Computed properties of BaPt2Au3 (Cmmm)

BaPt2Au3 was built from BaPt5 (P6/mmm) by replacing 60% of the Pt by Au in an ordered pattern.

We optimised the atoms and lattice with plane-wave r2SCAN in our DFT code, keeping the symmetry. For comparison we relaxed it with the hybrid HSE06 (our DFT code), PBEsol (our DFT code) and the machine-learned potential PET-OMat-S.

Computing times, on virtual CPUs of a shared AMD EPYC server
Method | k-points | One run
r2SCAN (our DFT code) | 8×8×9 | 1.7 min on 1 CPU
r2SCAN (VASP) | 8×8×9 | not given
PBEsol (our DFT code) | 8×8×9 | 58 s on 1 CPU
r2SCAN+D3(BJ)-ATM (our DFT code) | 8×8×9 | 55 s on 1 CPU
HSE06 (our DFT code) | 7×7×7 | 67 s on 6 CPUs
HSE12s (our DFT code) | 7×7×7 | 66 s on 6 CPUs
PET-OMat-S | n/a | under 1 s on 1 CPU
One run is the wall time to compute the 6-atom cell from scratch, at fixed geometry with those k-points, plus any analysis of its bands, orbitals and charges, which differs between methods.

HSE06 tends to make a metal's bands too wide and its moments too large, so a GGA is often nearer to measurement. The density of states is a broadened average over interpolated bands, and can be 20% or more from the value at the Fermi level itself.

The crystal is orthorhombic (Cmmm). Its primitive cell in POSCAR format:
BaPt2Au3
1.0
5.7089 0.0341 0
-2.8249 4.8929 0
0 0 4.4793
Ba Au Pt
1 3 2
Direct
0 0 0
0.3522 0.6761 0
0.6478 0.3239 0
0 0.5 0.5
0.5 0 0.5
0.5 0.5 0.5

At 0 K, r2SCAN finds no imaginary vibration at the zone centre. Its r2SCAN energy of mixing from BaPt5 and BaAu5 in the P6/mmm structure is −48 meV/atom.

Property | r2SCAN | HSE06 | PBEsol | PET-OMat-S
Formation energy (eV/atom) | −0.568 | −0.552 | −0.488 | −0.514
Volume per atom (Å³) | 20.93 | 20.97 | 20.32 | 21.52
Bulk modulus (GPa) | n/a | 116 | 132 | 104
Density of states within 0.4 eV of E_F (states/eV per atom) | 0.32 | 0.23 | 0.36 | n/a
Shear modulus (GPa) | n/a | 49 | 52 | 40
Debye temperature from elasticity (K) | n/a | 221 | 227 | 201

It has no band gap in r2SCAN. It has none in HSE06 or HSE12s either.